Computed properties of Ba3Sr3S2Te2Se2 (P2/m)

Ba3Sr3S2Te2Se2 was modelled from Ba3SSe2 (P-3m1) by making a 1 + 1 superlattice of Se and Te (11-20) planes ({110} on the underlying cubic axes), then replacing 50% of the Ba by Sr in an ordered pattern.

How was it computed?
Structure relaxed by r2SCAN in the program VASP. Also run on that structure: the hybrid HSE06 (VASP).

Computing times, on virtual CPUs of a shared Intel Xeon server
Method | k-points | One run
r2SCAN (VASP) | 5×3×2 | not given
r2SCAN (GPAW) | 5×3×2 | 2.8 min on 4 CPUs
GLLB-SC (GPAW) | 5×3×2 | 3.8 min on 2 CPUs
mTASK (VASP) | 5×3×2 | not given
HSE06 (VASP) | 3×2×1 | not given
One run is the wall time to compute the 12-atom cell from scratch, at fixed geometry with those k-points, plus any analysis of its bands, orbitals and charges, which differs between methods.

Spin-orbit coupling is left out of the properties listed below, though the crystal holds Te. The formation energy's elemental references include the S8 molecule.

Where are the atoms?
The crystal is monoclinic (P2/m). Its primitive cell in POSCAR format:
Ba3Sr3S2Te2Se2
1.0
0 0 -4.6504
-0.047 -7.9917 0
-11.3712 -0.0667 0
S Te Se Sr Ba
2 2 2 3 3
Direct
0 0 0.5
0.5 0.5 0.5
0 0.3315 0.8248
0 0.6685 0.1752
0.5 0.8337 0.8273
0.5 0.1663 0.1727
0 0 0
0 0.3263 0.3431
0 0.6737 0.6569
0.5 0.5 0
0.5 0.8407 0.3508
0.5 0.1593 0.6492

What is known of its stability?
At 0 K, PBEsol in the program GPAW finds no imaginary vibration at the zone centre. Its r2SCAN energy of mixing from Ba3STeSe and Sr3STeSe in the P2/m structure is +38 meV/atom.

What does the calculation predict?
Property | Method and value
Band gap (eV) | r2SCAN gives 2.13, HSE06 gives 2.55
Formation energy (eV/atom) | r2SCAN gives −2.227
Volume per atom (Å³) | r2SCAN gives 35.22
Bulk modulus (GPa) | r2SCAN gives 39

In r2SCAN the gap is direct in this ordered cell; the valence edge is mainly Te p; the conduction edge is mainly Ba d and Sr d. mTASK in the program VASP disagrees on the band gap, giving 3.58 eV. GLLB-SC in the program GPAW disagrees on the band gap, giving 3.50 eV. The hybrid DD-r2SCANH in the program VASP has no result, as it needs a permittivity, and no sound one was reached.